Computed properties of B2Si2Ge2AsP (P-4)

This crystal was modelled from BSi2As (I-42d) by making a 2 + 2 superlattice of Si and Ge (001) planes (on the ordered crystal's own axes), then replacing 50% of the As by P in an ordered pattern.

We optimised the atoms and lattice with plane-wave r2SCAN in VASP, keeping the symmetry. We then ran the hybrid HSE06 (VASP) on the result. For comparison we relaxed it with PBEsol (VASP).

Computing times, on virtual CPUs of a shared Intel Xeon server
Method | k-points | One run
r2SCAN (VASP) | 7×7×3 | not given
r2SCAN (GPAW) | 7×7×3 | 3 min on 4 CPUs
PBEsol (VASP) | 7×7×3 | not given
MS2 (VASP) | 7×7×3 | not given
TASK (VASP) | 7×7×3 | not given
HSE06 (VASP) | 4×4×2 | not given
One run is the wall time to compute the 16-atom cell from scratch, at fixed geometry with those k-points, plus any analysis of its bands, orbitals and charges, which differs between methods.

The formation energy's elemental references include orthorhombic P.

{"space_group": "P-4 (No. 81)", "abc_angstrom": [5.106, 5.106, 10.113], "angles": [90, 90, 90], "sites": [["B", "2g", 0, 0.5, 0.2411], ["B", "1a", 0, 0, 0], ["B", "1d", 0.5, 0.5, 0.5], ["Ge", "4h", 0.2426, 0.3063, 0.3738], ["Si", "4h", 0.1967, 0.7452, 0.1196], ["As", "2g", 0.5, 0, 0.244], ["P", "1c", 0.5, 0.5, 0], ["P", "1b", 0, 0, 0.5]]}

Si has 1 As at 2.38, 2 B at 2.02 to 2.04 and 1 P at 2.33 Å; Ge has 1 As at 2.43, 2 B at 2.08 and 1 P at 2.37 Å.

Property | r2SCAN | HSE06 | PBEsol
Band gap (eV) | 0.32 | 0.69 | 0.03
Formation energy (eV/atom) | −0.061 | n/a | −0.035
Volume per atom (Å³) | 16.48 | n/a | 16.39
Harmonic-mean electron mass (m_e) | 0.349 | n/a | n/a
Harmonic-mean hole mass (m_e) | 0.23 | n/a | n/a

In r2SCAN the gap is direct in this ordered cell.

At 0 K, the machine-learned potential PET-OMat-S finds no imaginary vibration in a supercell of 64 atoms. Its r2SCAN energy of mixing from BSiGeAs and BSiGeP in the P-4 structure is +5 meV/atom.